Relaxed structures: Ca3GeO5

Biaxial strain was applied to Ca3GeO5 in the (001) plane. Positive strain is tensile. Indices refer to the conventional cell of the ordered crystal (P-43m). The atoms and the rest of the lattice relaxed, so that the only stress is the imposed one.

Ca3GeO5 (P-43m), relaxed in vdW-DF2 (VASP):
{"group": "P-43m", "cell": {"a": 5.164}, "sites": [["Ca", "3c", 0, 0.5, 0.5], ["Ge", "1a", 0, 0, 0], ["O", "1b", 0.5, 0.5, 0.5], ["O", "4e", 0.2007, 0.2007, 0.2007]]}

Ca3GeO5 (P-43m), relaxed in LDA (GPAW):
{"group": "P-43m", "cell": {"a": 4.99}, "sites": [["Ca", "3c", 0, 0.5, 0.5], ["Ge", "1a", 0, 0, 0], ["O", "1b", 0.5, 0.5, 0.5], ["O", "4e", 0.2028, 0.2028, 0.2028]]}

Ca3GeO5 (P-43m), -0.5% biaxial strain in the (001) plane, relaxed in HSE06 (VASP):
{"group": "P-42m", "cell": {"a": 5.04, "c": 5.101}, "sites": [["Ca", "1d", 0.5, 0.5, 0], ["Ca", "2f", 0, 0.5, 0.5], ["Ge", "1a", 0, 0, 0], ["O", "1b", 0.5, 0.5, 0.5], ["O", "4n", 0.1985, 0.1985, 0.1981]]}

Ca3GeO5 (P-43m), -0.5% biaxial strain in the (001) plane, relaxed in PBEsol (VASP):
{"group": "P-42m", "cell": {"a": 5.014, "c": 5.076}, "sites": [["Ca", "1d", 0.5, 0.5, 0], ["Ca", "2f", 0, 0.5, 0.5], ["Ge", "1a", 0, 0, 0], ["O", "1b", 0.5, 0.5, 0.5], ["O", "4n", 0.2011, 0.2011, 0.2008]]}

Ca3GeO5 (P-43m), -0.5% biaxial strain in the (001) plane, relaxed in r2SCAN (VASP):
{"group": "P-42m", "cell": {"a": 5.041, "c": 5.102}, "sites": [["Ca", "1d", 0.5, 0.5, 0], ["Ca", "2f", 0, 0.5, 0.5], ["Ge", "1a", 0, 0, 0], ["O", "1b", 0.5, 0.5, 0.5], ["O", "4n", 0.1994, 0.1994, 0.1991]]}

Ca3GeO5 (P-43m), -0.5% biaxial strain in the (001) plane, relaxed in vdW-DF2 (VASP):
{"group": "P-42m", "cell": {"a": 5.138, "c": 5.201}, "sites": [["Ca", "1d", 0.5, 0.5, 0], ["Ca", "2f", 0, 0.5, 0.5], ["Ge", "1a", 0, 0, 0], ["O", "1b", 0.5, 0.5, 0.5], ["O", "4n", 0.2009, 0.2009, 0.2005]]}

Ca3GeO5 (P-43m), -1% biaxial strain in the (001) plane, relaxed in HSE06 (VASP):
{"group": "P-42m", "cell": {"a": 5.015, "c": 5.137}, "sites": [["Ca", "1d", 0.5, 0.5, 0], ["Ca", "2f", 0, 0.5, 0.5], ["Ge", "1a", 0, 0, 0], ["O", "1b", 0.5, 0.5, 0.5], ["O", "4n", 0.1987, 0.1987, 0.198]]}

Ca3GeO5 (P-43m), -1% biaxial strain in the (001) plane, relaxed in PBEsol (VASP):
{"group": "P-42m", "cell": {"a": 4.989, "c": 5.112}, "sites": [["Ca", "1d", 0.5, 0.5, 0], ["Ca", "2f", 0, 0.5, 0.5], ["Ge", "1a", 0, 0, 0], ["O", "1b", 0.5, 0.5, 0.5], ["O", "4n", 0.2013, 0.2013, 0.2007]]}

Ca3GeO5 (P-43m), -1% biaxial strain in the (001) plane, relaxed in r2SCAN (VASP):
{"group": "P-42m", "cell": {"a": 5.016, "c": 5.137}, "sites": [["Ca", "1d", 0.5, 0.5, 0], ["Ca", "2f", 0, 0.5, 0.5], ["Ge", "1a", 0, 0, 0], ["O", "1b", 0.5, 0.5, 0.5], ["O", "4n", 0.1996, 0.1996, 0.199]]}

Ca3GeO5 (P-43m), -1% biaxial strain in the (001) plane, relaxed in vdW-DF2 (VASP):
{"group": "P-42m", "cell": {"a": 5.113, "c": 5.238}, "sites": [["Ca", "1d", 0.5, 0.5, 0], ["Ca", "2f", 0, 0.5, 0.5], ["Ge", "1a", 0, 0, 0], ["O", "1b", 0.5, 0.5, 0.5], ["O", "4n", 0.2011, 0.2011, 0.2004]]}

Ca3GeO5 (P-43m), -1.5% biaxial strain in the (001) plane, relaxed in HSE06 (VASP):
{"group": "P-42m", "cell": {"a": 4.989, "c": 5.173}, "sites": [["Ca", "1d", 0.5, 0.5, 0], ["Ca", "2f", 0, 0.5, 0.5], ["Ge", "1a", 0, 0, 0], ["O", "1b", 0.5, 0.5, 0.5], ["O", "4n", 0.1989, 0.1989, 0.1979]]}

Ca3GeO5 (P-43m), -1.5% biaxial strain in the (001) plane, relaxed in PBEsol (VASP):
{"group": "P-42m", "cell": {"a": 4.964, "c": 5.148}, "sites": [["Ca", "1d", 0.5, 0.5, 0], ["Ca", "2f", 0, 0.5, 0.5], ["Ge", "1a", 0, 0, 0], ["O", "1b", 0.5, 0.5, 0.5], ["O", "4n", 0.2015, 0.2015, 0.2006]]}

Ca3GeO5 (P-43m), -1.5% biaxial strain in the (001) plane, relaxed in r2SCAN (VASP):
{"group": "P-42m", "cell": {"a": 4.99, "c": 5.174}, "sites": [["Ca", "1d", 0.5, 0.5, 0], ["Ca", "2f", 0, 0.5, 0.5], ["Ge", "1a", 0, 0, 0], ["O", "1b", 0.5, 0.5, 0.5], ["O", "4n", 0.1998, 0.1998, 0.1989]]}

Ca3GeO5 (P-43m), -1.5% biaxial strain in the (001) plane, relaxed in vdW-DF2 (VASP):
{"group": "P-42m", "cell": {"a": 5.087, "c": 5.275}, "sites": [["Ca", "1d", 0.5, 0.5, 0], ["Ca", "2f", 0, 0.5, 0.5], ["Ge", "1a", 0, 0, 0], ["O", "1b", 0.5, 0.5, 0.5], ["O", "4n", 0.2013, 0.2013, 0.2003]]}

Ca3GeO5 (P-43m), -1.5% biaxial strain in the (001) plane, relaxed in LDA (GPAW):
{"group": "P-42m", "cell": {"a": 4.915, "c": 5.1}, "sites": [["Ca", "1d", 0.5, 0.5, 0], ["Ca", "2f", 0, 0.5, 0.5], ["Ge", "1a", 0, 0, 0], ["O", "1b", 0.5, 0.5, 0.5], ["O", "4n", 0.2034, 0.2034, 0.2025]]}

Ca3GeO5 (P-43m), -1.5% biaxial strain in the (001) plane, other dimensions held, relaxed in HSE06 (VASP):
{"group": "P-42m", "cell": {"a": 4.989, "c": 5.065}, "sites": [["Ca", "1d", 0.5, 0.5, 0], ["Ca", "2f", 0, 0.5, 0.5], ["Ge", "1a", 0, 0, 0], ["O", "1b", 0.5, 0.5, 0.5], ["O", "4n", 0.1995, 0.1995, 0.1991]]}

Ca3GeO5 (P-43m), -1.5% biaxial strain in the (001) plane, other dimensions held, relaxed in PBEsol (VASP):
{"group": "P-42m", "cell": {"a": 4.964, "c": 5.039}, "sites": [["Ca", "1d", 0.5, 0.5, 0], ["Ca", "2f", 0, 0.5, 0.5], ["Ge", "1a", 0, 0, 0], ["O", "1b", 0.5, 0.5, 0.5], ["O", "4n", 0.202, 0.202, 0.2017]]}

Ca3GeO5 (P-43m), -1.5% biaxial strain in the (001) plane, other dimensions held, relaxed in r2SCAN (VASP):
{"group": "P-42m", "cell": {"a": 4.99, "c": 5.066}, "sites": [["Ca", "1d", 0.5, 0.5, 0], ["Ca", "2f", 0, 0.5, 0.5], ["Ge", "1a", 0, 0, 0], ["O", "1b", 0.5, 0.5, 0.5], ["O", "4n", 0.2003, 0.2003, 0.2]]}

Ca3GeO5 (P-43m), -1.5% biaxial strain in the (001) plane, other dimensions held, relaxed in vdW-DF2 (VASP):
{"group": "P-42m", "cell": {"a": 5.087, "c": 5.164}, "sites": [["Ca", "1d", 0.5, 0.5, 0], ["Ca", "2f", 0, 0.5, 0.5], ["Ge", "1a", 0, 0, 0], ["O", "1b", 0.5, 0.5, 0.5], ["O", "4n", 0.2017, 0.2017, 0.2014]]}
